Relaxed structures: TiCu2

In TiCu2, every Cu atom was replaced by Ru, Ag or Pt. Each began in the structure of TiCu2, and the atoms and the lattice relaxed within its symmetry.

TiRu2 (Cmcm), relaxed in PBEsol:
{"group": "Cmcm", "cell": {"a": 8.479, "b": 4.568, "c": 4.359}, "sites": [["Ru", "8g", 0.1662, 0.3164, 0.25], ["Ti", "4c", 0, 0.2058, 0.75]]}

TiAg2 (Cmcm), spin-polarized, not the ground state, relaxed in PBEsol:
{"group": "Cmcm", "cell": {"a": 8.493, "b": 4.9, "c": 4.71}, "sites": [["Ag", "8g", 0.1667, 0.3162, 0.25], ["Ti", "4c", 0, 0.1878, 0.75]]}

TiPt2 (Cmcm), relaxed in r2SCAN:
{"group": "Cmcm", "cell": {"a": 8.455, "b": 4.77, "c": 4.589}, "sites": [["Pt", "8g", 0.1619, 0.3077, 0.25], ["Ti", "4c", 0, 0.2176, 0.75]]}

TiAg2 (Cmcm), held on the lattice of TiCu2, relaxed in PBEsol:
{"group": "Cmcm", "cell": {"a": 7.858, "b": 4.51, "c": 4.348}, "sites": [["Ag", "8g", 0.1667, 0.3196, 0.25], ["Ti", "4c", 0, 0.1869, 0.75]]}

TiAg2 (Cmcm), held on the lattice of TiCu2, relaxed in r2SCAN:
{"group": "Cmcm", "cell": {"a": 7.915, "b": 4.525, "c": 4.377}, "sites": [["Ag", "8g", 0.1669, 0.3182, 0.25], ["Ti", "4c", 0, 0.189, 0.75]]}
